Mg2CdV2O8 (P21/c)

The starting structure is that of MgZn2P2O8 (P21/c), with P replaced by V, Mg replaced by Cd, and Zn replaced by Mg.

Method
VASP relaxed the atoms and the lattice in PBE+U, with PBE PAW potentials (O, Mg, V_pv, Cd), a 520 eV cutoff, Gaussian smearing of 0.05 eV, U = 3.25 eV on V d and 5×3×3 k-points along the computed cell's own vectors. r2SCAN was run once at that geometry, with no U, from the same starting spins. The spins are collinear and spin–orbit coupling is left out, so no moment has an orbital part. An atom's moment is the part within a sphere round it, so the atoms' moments needn't add up to the cell's.

Computing times, on virtual CPUs of a shared Intel Xeon server
Method | k-points | Work | Runs | Total CPU time
PBE+U (VASP) | 5×3×3 | 1 cell of 26 atoms, relaxed | 4 | 1.8 h
r2SCAN (VASP) | 5×3×3 | 1 cell of 26 atoms, fixed geometry | 1 | 63 min
A total includes any relaxation, mostly from another method's geometry, and further runs for band edges, spin states, other properties or references, whose cells and meshes can differ.

The PBE+U formation energy is against the pure elements, each relaxed by the same method but with no U on V. It includes the fitted corrections of Wang et al. (2021) that the Materials Project uses: −0.687 eV for each O and −1.700 eV for each V. In a test on known compounds, such values lay typically 0.05 eV per atom from measured enthalpies, and over 0.18 in one case of ten. It doesn't show whether the crystal is stable against other compounds.

Results
Net spin moment of the 26-atom cell: PBE+U gives 0.00 μB, r2SCAN gives 0.00 μB
Formation energy: PBE+U gives −2.501 eV/atom
Volume: PBE+U gives 15.16 Å³ per atom

In PBE+U the state given has no atom with a moment of 0.1 μB or more, and a gap at the computed k-points. Its spins started with sizes of 3 μB on V. The crystal was first relaxed from a start with parallel spins, and two other patterns of signs were then tried at that geometry. Both ended with much the same moments as the first. An order that wasn't tried may lie lower. The relaxation kept the symmetry of the atoms and their starting spins. Any distortions of under 0.02 Å were then averaged out.

Structure
The crystal is monoclinic, P21/c (No. 14), with a = 5.451 Å, b = 8.840 Å, c = 9.393 Å, β = 119.5°. These and the sites are of the conventional cell, and the computed one has 26 atoms.

Element | Site | Position | Spin moment in PBE+U (μB) | Spin moment in r2SCAN (μB)
O | 4e | 0.2954, 0.2169, 0.1319 | 0.00 | 0.00
O | 4e | 0.1623, 0.8762, 0.2450 | 0.00 | 0.00
O | 4e | 0.1824, 0.5725, 0.1389 | 0.00 | 0.00
O | 4e | 0.7135, 0.1583, 0.0401 | 0.00 | 0.00
Mg | 4e | 0.0001, 0.8660, 0.4003 | 0.00 | 0.00
V | 4e | 0.6560, 0.2037, 0.1997 | 0.00 | 0.00
Cd | 2a | 0, 0, 0 | 0.00 | 0.00